Crystal record: Au2CdSiSe4 (I-4)

This crystal was modelled from Cu2CdSiSe4 (I-4; itself made from CuInSe2 by substitution) by replacing Cu by Au.

Method
Structure relaxed by PBEsol in the program VASP. Relaxed separately: the machine-learned potential MACE-MPA-0.

Computing times, on virtual CPUs of a shared server
Method | k-points | One run
PBEsol (VASP) | 10×10×10 | 2.7 min on 8 CPUs
MACE-MPA-0 | n/a | 1 s on 1 CPU
One run is the wall time to compute the 8-atom cell from scratch, at fixed geometry with those k-points, plus any analysis of its bands, orbitals and charges, which differs between methods.

A machine-learned potential finds that this structure, once disturbed, distorts and gains at least 69 meV per atom. The density of states is a broadened average over interpolated bands, and can be 20% or more from the value at the Fermi level itself. The orbitals' densities at the program's own Fermi level add up to more than the PBEsol density of states. Two such values in three are over 10% too low, and some by half.

Properties
Method | Formation energy (eV/atom) | Volume per atom (Å³) | Density of states at E_F (states/eV per atom)
PBEsol | −0.197 | 24.80 | 0.02
MACE-MPA-0 | −0.251 | 26.19 | n/a

It has no band gap in PBEsol.

Stability
At 0 K, MACE-MPA-0 finds it unstable, with imaginary vibration at the zone centre (down to 25i cm⁻¹).

Structure
The crystal is tetragonal (I-4). Its primitive cell in extended XYZ format, in Å:
8
Lattice="5.776 2.9302 -2.9302 5.776 -2.9302 2.9302 -5.776 -2.9302 -2.9302" pbc="T T T"
Si 5.776 0 0
Au 0 0 0
Au 2.888 -2.93 0
Se -1.319 -1.547 -4.245
Se 4.457 -1.383 1.315
Se 1.319 -1.615 -1.547
Se 7.095 -1.315 -1.383
Cd 2.888 0 -2.93